Relaxed structures: BiSbTe3

In a sheet of BiSbTe3, a fraction x of the Te atoms was replaced by Se. Every composition used one cell of 10 atoms with 6 of these sites, and the atoms and the in-plane lattice relaxed.

A sheet of Bi2Sb2Te3Se3, relaxed in PBE (GPAW):
10
Lattice="0 -7.3321 0 4.2359 0 0 0 0 20.2306" pbc="T T F"
Te 0 -0.079 6.289
Se 2.118 -3.589 6.672
Sb 0 -2.413 8.079
Bi 2.118 -6.16 8.151
Te 0 -4.847 10.146
Se 2.118 -1.217 10.063
Bi 0 -0.064 11.948
Sb 2.118 -3.762 12.28
Se 2.118 -6.13 13.565
Te 0 -2.539 13.961
